Relaxed structures: Mg2SnSiN4

A uniaxial stress strained Mg2SnSiN4 along [001]. Positive strain is tensile. The atoms and the rest of the lattice relaxed, so that the only stress is the imposed one.

Mg2SnSiN4 (I-4), -2% uniaxial strain along [001], relaxed in PBEsol (VASP):
{"group": "I-4", "cell": {"a": 4.749, "c": 8.622}, "sites": [["Mg", "2a", 0, 0, 0], ["Mg", "2c", 0, 0.5, 0.25], ["N", "8g", 0.2183, 0.7796, 0.6124], ["Si", "2b", 0, 0, 0.5], ["Sn", "2d", 0, 0.5, 0.75]]}

Mg2SnSiN4 (I-4), -1% uniaxial strain along [001], relaxed in PBEsol (VASP):
{"group": "I-4", "cell": {"a": 4.73, "c": 8.71}, "sites": [["Mg", "2a", 0, 0, 0], ["Mg", "2c", 0, 0.5, 0.25], ["N", "8g", 0.2184, 0.7796, 0.6125], ["Si", "2b", 0, 0, 0.5], ["Sn", "2d", 0, 0.5, 0.75]]}

Mg2SnSiN4 (I-4), +1% uniaxial strain along [001], relaxed in PBEsol (VASP):
{"group": "I-4", "cell": {"a": 4.692, "c": 8.886}, "sites": [["Mg", "2a", 0, 0, 0], ["Mg", "2c", 0, 0.5, 0.25], ["N", "8g", 0.2185, 0.7797, 0.6126], ["Si", "2b", 0, 0, 0.5], ["Sn", "2d", 0, 0.5, 0.75]]}

Mg2SnSiN4 (I-4), +2% uniaxial strain along [001], relaxed in PBEsol (VASP):
{"group": "I-4", "cell": {"a": 4.674, "c": 8.974}, "sites": [["Mg", "2a", 0, 0, 0], ["Mg", "2c", 0, 0.5, 0.25], ["N", "8g", 0.2186, 0.7797, 0.6126], ["Si", "2b", 0, 0, 0.5], ["Sn", "2d", 0, 0.5, 0.75]]}

Mg2SnSiN4 (I-4), +2% uniaxial strain along [001], other dimensions held, relaxed in PBEsol (VASP):
{"group": "I-4", "cell": {"a": 4.711, "c": 8.974}, "sites": [["Mg", "2a", 0, 0, 0], ["Mg", "2c", 0, 0.5, 0.25], ["N", "8g", 0.2174, 0.7797, 0.6126], ["Si", "2b", 0, 0, 0.5], ["Sn", "2d", 0, 0.5, 0.75]]}
